Relaxed structures: ZnSiN2

Shear strain was applied to ZnSiN2 between [1-100] and [0001]. The strain is the decrease of the right angle between them, in hundredths of a radian. Indices refer to the conventional cell of the ordered crystal (R3m). Only the atoms relaxed in the strained cells.

ZnSiN2 (R3m), relaxed in MS1 (VASP):
{"group": "R3m", "cell": {"a": 3.059, "c": 15.588}, "sites": [["N", "3a", 0, 0, 0.1331], ["N", "3a", 0, 0, 0.613], ["Si", "3a", 0, 0, 0.5072], ["Zn", "3a", 0, 0, 0.9967]]}

ZnSiN2 (R3m), +2.25% shear strain between [1-100] and [0001], relaxed in r2SCAN (VASP):
{"group": "Cm", "cell": {"a": 5.293, "b": 3.055, "c": 5.44, "beta": 107.63}, "sites": [["N", "2a", 0.1116, 0.5, 0.8381], ["N", "2a", 0.1362, 0, 0.3987], ["Si", "2a", 0.0088, 0.5, 0.5211], ["Zn", "2a", 0.4935, 0.5, 0.9921]]}

ZnSiN2 (R3m), +2.25% shear strain between [1-100] and [0001], relaxed in PBEsol (Quantum ESPRESSO):
{"group": "Cm", "cell": {"a": 5.293, "b": 3.056, "c": 5.416, "beta": 107.72}, "sites": [["N", "2a", 0.1125, 0.5, 0.8405], ["N", "2a", 0.1354, 0, 0.3972], ["Si", "2a", 0.0081, 0.5, 0.5201], ["Zn", "2a", 0.4939, 0.5, 0.9922]]}

ZnSiN2 (R3m), +2.25% shear strain between [1-100] and [0001], relaxed in MS1 (VASP):
{"group": "Cm", "cell": {"a": 5.299, "b": 3.059, "c": 5.451, "beta": 107.62}, "sites": [["N", "2a", 0.112, 0.5, 0.839], ["N", "2a", 0.1361, 0, 0.3994], ["Si", "2a", 0.0087, 0.5, 0.5216], ["Zn", "2a", 0.4932, 0.5, 0.9901]]}

ZnSiN2 (R3m), +2.25% shear strain between [1-100] and [0001], relaxed in optB88-vdW (SIESTA):
{"group": "Cm", "cell": {"a": 5.359, "b": 3.094, "c": 5.479, "beta": 107.73}, "sites": [["N", "2a", 0.1125, 0.5, 0.8411], ["N", "2a", 0.1355, 0, 0.3968], ["Si", "2a", 0.0088, 0.5, 0.5214], ["Zn", "2a", 0.4932, 0.5, 0.9907]]}

ZnSiN2 (R3m), +4.5% shear strain between [1-100] and [0001], relaxed in r2SCAN (VASP):
{"group": "Cm", "cell": {"a": 5.294, "b": 3.055, "c": 5.403, "beta": 106.46}, "sites": [["N", "2a", 0.1106, 0.5, 0.8382], ["N", "2a", 0.139, 0, 0.3986], ["Si", "2a", 0.0102, 0.5, 0.521], ["Zn", "2a", 0.4902, 0.5, 0.9922]]}

ZnSiN2 (R3m), +4.5% shear strain between [1-100] and [0001], relaxed in PBEsol (Quantum ESPRESSO):
{"group": "Cm", "cell": {"a": 5.294, "b": 3.056, "c": 5.379, "beta": 106.55}, "sites": [["N", "2a", 0.1116, 0.5, 0.8405], ["N", "2a", 0.1384, 0, 0.3972], ["Si", "2a", 0.0096, 0.5, 0.5201], ["Zn", "2a", 0.4904, 0.5, 0.9922]]}

ZnSiN2 (R3m), +4.5% shear strain between [1-100] and [0001], relaxed in MS1 (VASP):
{"group": "Cm", "cell": {"a": 5.3, "b": 3.059, "c": 5.414, "beta": 106.45}, "sites": [["N", "2a", 0.1103, 0.5, 0.8392], ["N", "2a", 0.1402, 0, 0.3996], ["Si", "2a", 0.0111, 0.5, 0.5216], ["Zn", "2a", 0.4884, 0.5, 0.9896]]}

ZnSiN2 (R3m), +4.5% shear strain between [1-100] and [0001], relaxed in optB88-vdW (SIESTA):
{"group": "Cm", "cell": {"a": 5.36, "b": 3.094, "c": 5.442, "beta": 106.57}, "sites": [["N", "2a", 0.1115, 0.5, 0.8411], ["N", "2a", 0.1384, 0, 0.3967], ["Si", "2a", 0.0102, 0.5, 0.5213], ["Zn", "2a", 0.4899, 0.5, 0.9909]]}

ZnSiN2 (R3m), +6.75% shear strain between [1-100] and [0001], relaxed in r2SCAN (VASP):
{"group": "Cm", "cell": {"a": 5.295, "b": 3.055, "c": 5.367, "beta": 105.29}, "sites": [["N", "2a", 0.1096, 0.5, 0.8384], ["N", "2a", 0.142, 0, 0.3985], ["Si", "2a", 0.0117, 0.5, 0.521], ["Zn", "2a", 0.4866, 0.5, 0.9922]]}

ZnSiN2 (R3m), +6.75% shear strain between [1-100] and [0001], relaxed in PBEsol (Quantum ESPRESSO):
{"group": "Cm", "cell": {"a": 5.296, "b": 3.056, "c": 5.343, "beta": 105.38}, "sites": [["N", "2a", 0.1107, 0.5, 0.8407], ["N", "2a", 0.1413, 0, 0.397], ["Si", "2a", 0.011, 0.5, 0.5199], ["Zn", "2a", 0.487, 0.5, 0.9924]]}

ZnSiN2 (R3m), +6.75% shear strain between [1-100] and [0001], relaxed in MS1 (VASP):
{"group": "Cm", "cell": {"a": 5.302, "b": 3.059, "c": 5.377, "beta": 105.28}, "sites": [["N", "2a", 0.1101, 0.5, 0.8394], ["N", "2a", 0.1419, 0, 0.3996], ["Si", "2a", 0.0116, 0.5, 0.5216], ["Zn", "2a", 0.4864, 0.5, 0.9894]]}

ZnSiN2 (R3m), +6.75% shear strain between [1-100] and [0001], relaxed in optB88-vdW (SIESTA):
{"group": "Cm", "cell": {"a": 5.361, "b": 3.094, "c": 5.405, "beta": 105.4}, "sites": [["N", "2a", 0.1108, 0.5, 0.8413], ["N", "2a", 0.141, 0, 0.3966], ["Si", "2a", 0.0114, 0.5, 0.5213], ["Zn", "2a", 0.4868, 0.5, 0.9909]]}
